La3Cd2 (I4/mmm)

This crystal was derived from La3Zn2 (I4/mmm) by replacing Zn by Cd.

r2SCAN: meta-GGA DFT (our DFT code), gave the structure
HSE06: hybrid DFT (our DFT code), relaxed for itself
PBEsol: plane-wave DFT (our DFT code), relaxed for itself
MS0: meta-GGA DFT (VASP), relaxed for itself

Computing times, on virtual CPUs of a shared AMD EPYC server
Method | k-points | One run
r2SCAN (our DFT code) | 10×10×10 | 71 s on 1 CPU
r2SCAN (VASP) | 10×10×10 | not given
PBEsol (our DFT code) | 10×10×10 | 45 s on 1 CPU
r2SCAN+SOC (our DFT code) | 10×10×10 | 84 s on 2 CPUs
MS0 (VASP) | 10×10×10 | not given
HSE06 (our DFT code) | 8×8×8 | 61 s on 8 CPUs
HSEsol (our DFT code) | 8×8×8 | 52 s on 8 CPUs
One run is the wall time to compute the 5-atom cell from scratch, at fixed geometry with those k-points, plus any analysis of its bands, orbitals and charges, which differs between methods.

HSE06 tends to make a metal's bands too wide and its moments too large, so a GGA is often nearer to measurement. MS0 is the first meta-GGA “made simple”. The density of states is a broadened average over interpolated bands, and can be 20% or more from the value at the Fermi level itself.

{"space_group": "I4/mmm (No. 139)", "abc_angstrom": [3.946, 3.946, 20.248], "angles": [90, 90, 90], "sites": [["Cd", "4e", 0, 0, 0.4011], ["La", "2a", 0, 0, 0], ["La", "4e", 0, 0, 0.1898]]}

At 0 K, r2SCAN finds no imaginary vibration at the zone centre.

Formation energy (eV/atom): r2SCAN gives −0.292, HSE06 gives −0.296, PBEsol gives −0.244, MS0 gives −0.299
Volume per atom (Å³): r2SCAN gives 31.53, HSE06 gives 32.32, PBEsol gives 29.39, MS0 gives 30.76
Bulk modulus (GPa): HSE06 gives 36, PBEsol gives 32
Density of states at E_F (states/eV per atom): r2SCAN gives 1.27, HSE06 gives 1.02, PBEsol gives 1.14, MS0 gives 1.23
Shear modulus (GPa): HSE06 gives 20
Debye temperature from elasticity (K): HSE06 gives 182
Highest phonon at Γ (cm⁻¹): r2SCAN gives 100, HSE06 gives 102, PBEsol gives 106

It has no band gap in r2SCAN, and the states at the Fermi level are mainly La d. It has none in HSE06 or HSEsol either. The machine-learned potential PET-OMAD-S has no result, as it relaxes the parent to another structure.